Relaxed structures: Ir

Hydrostatic pressure was applied to Ir. The atoms and the lattice relaxed at each pressure.

Ir (Fm-3m), at 5 GPa, relaxed in PBE (Quantum ESPRESSO):
{"group": "Fm-3m", "cell": {"a": 3.854}, "sites": [["Ir", "4a", 0, 0, 0]]}

Ir (Fm-3m), at 5 GPa, relaxed in rSCAN (GPAW):
{"group": "Fm-3m", "cell": {"a": 3.827}, "sites": [["Ir", "4a", 0, 0, 0]]}

Ir (Fm-3m), at 10 GPa, relaxed in PBE (Quantum ESPRESSO):
{"group": "Fm-3m", "cell": {"a": 3.837}, "sites": [["Ir", "4a", 0, 0, 0]]}

Ir (Fm-3m), at 10 GPa, relaxed in rSCAN (GPAW):
{"group": "Fm-3m", "cell": {"a": 3.811}, "sites": [["Ir", "4a", 0, 0, 0]]}

Ir (Fm-3m), at 15 GPa, relaxed in r2SCAN (VASP):
{"group": "Fm-3m", "cell": {"a": 3.807}, "sites": [["Ir", "4a", 0, 0, 0]]}

Ir (Fm-3m), at 15 GPa, relaxed in PBE (Quantum ESPRESSO):
{"group": "Fm-3m", "cell": {"a": 3.822}, "sites": [["Ir", "4a", 0, 0, 0]]}

Ir (Fm-3m), at 15 GPa, relaxed in rSCAN (GPAW):
{"group": "Fm-3m", "cell": {"a": 3.797}, "sites": [["Ir", "4a", 0, 0, 0]]}
